Triclinic NiAsP3 from first principles

The starting structure is that of MnP4 (P-1), with Mn replaced by Ni, and the P on one of its sites replaced by As.

Method
VASP relaxed the atoms and the lattice in PBE, with PBE PAW potentials (P, Ni_pv, As), a 520 eV cutoff, Gaussian smearing of 0.1 eV and 5×5×5 k-points along the computed cell's own vectors. The spins are collinear and spin–orbit coupling is left out, so no moment has an orbital part. An atom's moment is the part within a sphere round it, so the atoms' moments needn't add up to the cell's.

Computing times, on virtual CPUs of a shared Intel Xeon server
Method | k-points | Work | Runs | Total CPU time
PBE (VASP) | 5×5×5 | 1 cell of 10 atoms, relaxed | 6 | 2.4 h
A total includes any relaxation, mostly from another method's geometry, and further runs for band edges, spin states, other properties or references, whose cells and meshes can differ.

The atoms moved far, or the cell changed much in shape, as it relaxed. So its bonds may not be those of the starting structure. The PBE formation energy is against the pure elements, each relaxed by the same method, and has no fitted corrections. In a test on known compounds, such values lay typically 0.05 eV per atom from measured enthalpies, and over 0.18 in one case of ten. It doesn't show whether the crystal is stable against other compounds.

Structure
The crystal is triclinic, P-1 (No. 2), with a = 5.549 Å, b = 5.734 Å, c = 5.795 Å, α = 104.9°, β = 107.8°, γ = 93.3°. These and the sites are of the conventional cell, and the computed one has 10 atoms.

Element | Site | Position | Spin moment in PBE (μB)
P | 2i | 0.5304, 0.3047, 0.4771 | 0.00
P | 2i | 0.9357, 0.3407, 0.1175 | 0.00
P | 2i | 0.1185, 0.1564, 0.4046 | 0.00
Ni | 2i | 0.0649, 0.7458, 0.2863 | 0.00
As | 2i | 0.4956, 0.2297, 0.0390 | 0.00

Results
Property | Method and value
Net spin moment of the 10-atom cell | PBE gives 0.00 μB
Formation energy | PBE gives −0.160 eV/atom
Volume | PBE gives 16.77 Å³ per atom

In PBE the state given has no atom with a moment of 0.1 μB or more, and no gap or one of under 0.1 eV. Its spins started with sizes of 1.5 μB on Ni. The crystal was first relaxed from a start with parallel spins, and two other patterns of signs were then tried at that geometry. Both ended with much the same moments as the first. An order that wasn't tried may lie lower. The relaxation kept the symmetry of the atoms and their starting spins. Any distortions of under 0.02 Å were then averaged out.